Trigonal GaAlSe3 from first principles

GaAlSe3 was derived from GaAlO3 (R-3; itself made from Ga2O3 by substitution) by replacing O by Se.

How was it computed?
We optimised the atoms and lattice with plane-wave PBEsol in VASP, keeping the symmetry. We then ran r2SCAN (VASP) on the result. For comparison we relaxed it with PBE (GPAW).

Computing times, on virtual CPUs of a shared server
Method | k-points | One run
PBEsol (VASP) | 6×6×6 | not given
PBE (GPAW) | 6×6×6 | 3.2 min on 4 CPUs
r2SCAN (VASP) | 6×6×6 | not given
One run is the wall time to compute the 10-atom cell from scratch, at fixed geometry with those k-points, plus any analysis of its bands, orbitals and charges, which differs between methods.

A machine-learned potential finds that this structure, once disturbed, distorts and gains at least 81 meV per atom. The density of states is a broadened average over interpolated bands, and can be 20% or more from the value at the Fermi level itself.

Where are the atoms?
The crystal is trigonal, R-3 (No. 148, hexagonal axes), with a = 6.440 Å, c = 17.409 Å. Its sites are Se 18f (0.0086, 0.3062, 0.2503); Al 6c (0, 0, 0.3470); Ga 6c (0, 0, 0.1420).

What does the calculation predict?
Property | Method and value
Band gap (eV) | PBEsol gives 0.06, r2SCAN gives 0.63, PBE gives 0.00
Formation energy (eV/atom) | PBEsol gives −0.611, PBE gives −0.597
Volume per atom (Å³) | PBEsol gives 20.84, PBE gives 21.71
Bulk modulus (GPa) | PBEsol gives 76
Density of states at E_F (states/eV per atom) | PBE gives 0.01
Shear modulus (GPa) | PBEsol gives 26
Highest phonon at Γ (cm⁻¹) | PBEsol gives 312

The machine-learned potential SevenNet-l3i5 has no result, as it relaxes the crystal to another structure.

What is known of its stability?
At 0 K, PBEsol finds no imaginary vibration at the zone centre.